Relaxed structures: GeO2

In GeO2, every Ge atom was replaced by Si, Ti, Sn or Hf. Each began in the structure of GeO2, and the atoms and the lattice relaxed within its symmetry.

SiO2 (P3121), relaxed in LDA (VASP):
{"group": "P3_121", "cell": {"a": 4.878, "c": 5.381}, "sites": [["O", "6c", 0.1344, 0.7233, 0.4452], ["Si", "3a", 0, 0.4643, "2/3"]]}

TiO2 (P3121), relaxed in LDA (VASP):
{"group": "P3_121", "cell": {"a": 5.668, "c": 6.235}, "sites": [["O", "6c", 0.2058, 0.7813, 0.4951], ["Ti", "3a", 0, 0.4965, "2/3"]]}

SnO2 (P3121), relaxed in LDA (VASP) (doubtful):
{"group": "P3_121", "cell": {"a": 5.013, "c": 6.066}, "sites": [["O", "6c", 0.0097, 0.6523, 0.4078], ["Sn", "3a", 0, 0.4118, "2/3"]]}

HfO2 (P3121), relaxed in LDA (VASP):
{"group": "P3_121", "cell": {"a": 6.084, "c": 6.683}, "sites": [["Hf", "3a", 0, 0.4938, "2/3"], ["O", "6c", 0.203, 0.775, 0.4919]]}

TiO2 (P3121), held on the lattice of GeO2, relaxed in LDA (VASP):
{"group": "P3_121", "cell": {"a": 4.889, "c": 5.626}, "sites": [["O", "6c", 0.0473, 0.6658, 0.412], ["Ti", "3a", 0, 0.4221, "2/3"]]}
